Computed properties of TlBiPBr (R3m)

TlBiPBr was built from TlBiAsI (R3m; itself made from TlBiTe2 by substitution) by replacing I by Br, then replacing As by P.

Method
Structure relaxed by PBE in the program VASP. Relaxed separately: the machine-learned potential PET-OMat-S.

Computing times, on virtual CPUs of a shared server
Method | k-points | One run
PBE (VASP) | 9×9×9 | 1.8 min on 1 CPU
PET-OMat-S | n/a | under 1 s on 1 CPU
One run is the wall time to compute the 4-atom cell from scratch, at fixed geometry with those k-points, plus any analysis of its bands, orbitals and charges, which differs between methods.

Spin-orbit coupling is left out of the properties listed below, though the crystal holds Bi and Tl. The formation energy's elemental references include the Br2 molecule and orthorhombic P.

Structure
data_TlBiPBr
_symmetry_space_group_name_H-M 'R3m'
_symmetry_Int_Tables_number 160
_cell_length_a 4.193
_cell_length_b 4.193
_cell_length_c 24.329
_cell_angle_alpha 90
_cell_angle_beta 90
_cell_angle_gamma 120
loop_
_atom_site_label
_atom_site_fract_x
_atom_site_fract_y
_atom_site_fract_z
P1 0 0 0.2615
Br1 0 0 0.7494
Tl1 0 0 0.5046
Bi1 0 0 0.9844

Tl has 3 Br at 3.24 and 3 P at 3.27 Å; Bi has 3 Br at 3.40 and 3 P at 2.78 Å.

Stability
At 0 K, PBE finds no imaginary vibration at the zone centre.

Properties
Property | PBE | PET-OMat-S
Band gap (eV) | 0.12 | n/a
Formation energy (eV/atom) | −0.345 | −0.365
Volume per atom (Å³) | 30.87 | 30.84
Bulk modulus (GPa) | n/a | 30
Highest TO phonon at Γ (cm⁻¹) | 248 | 257